Relaxed structures: PdNi3Ge2Si2

In PdNi3Ge2Si2, every Ni atom was replaced by Ti, Co or Pt. Each began in the structure of PdNi3Ge2Si2, and the atoms and the lattice relaxed within its symmetry.

PdCo3Ge2Si2 (Pm), relaxed in PBEsol (VASP):
{"group": "Pm", "cell": {"a": 5.31, "b": 3.189, "c": 6.056, "beta": 90.83}, "sites": [["Co", "1a", 0.4968, 0, 0.3124], ["Co", "1b", 0.4913, 0.5, 0.703], ["Co", "1b", 0.9975, 0.5, 0.7944], ["Ge", "1b", 0.3334, 0.5, 0.063], ["Ge", "1b", 0.7965, 0.5, 0.4445], ["Pd", "1a", 0.9991, 0, 0.1903], ["Si", "1a", 0.1969, 0, 0.5827], ["Si", "1a", 0.6886, 0, 0.9097]]}

PdPt3Ge2Si2 (Pm), relaxed in PBEsol (VASP):
{"group": "Pm", "cell": {"a": 5.637, "b": 3.638, "c": 6.028, "beta": 90.18}, "sites": [["Ge", "1b", 0.3189, 0.5, 0.912], ["Ge", "1b", 0.8187, 0.5, 0.5882], ["Pd", "1a", 0.999, 0, 0.8162], ["Pt", "1a", 0.4985, 0, 0.6868], ["Pt", "1b", 0.4988, 0.5, 0.3034], ["Pt", "1b", 0.9984, 0.5, 0.1951], ["Si", "1a", 0.1846, 0, 0.4127], ["Si", "1a", 0.6832, 0, 0.0856]]}

PdPt3Ge2Si2 (Pm), held on the lattice of PdNi3Ge2Si2, relaxed in PBEsol (VASP):
{"group": "Pm", "cell": {"a": 5.294, "b": 3.442, "c": 5.79, "beta": 90.49}, "sites": [["Ge", "1b", 0.33, 0.5, 0.0845], ["Ge", "1b", 0.8334, 0.5, 0.4139], ["Pd", "1a", 0.0103, 0, 0.1808], ["Pt", "1a", 0.5099, 0, 0.3178], ["Pt", "1b", 0.4866, 0.5, 0.6872], ["Pt", "1b", 0.9854, 0.5, 0.8147], ["Si", "1a", 0.1721, 0, 0.5829], ["Si", "1a", 0.6723, 0, 0.9182]]}
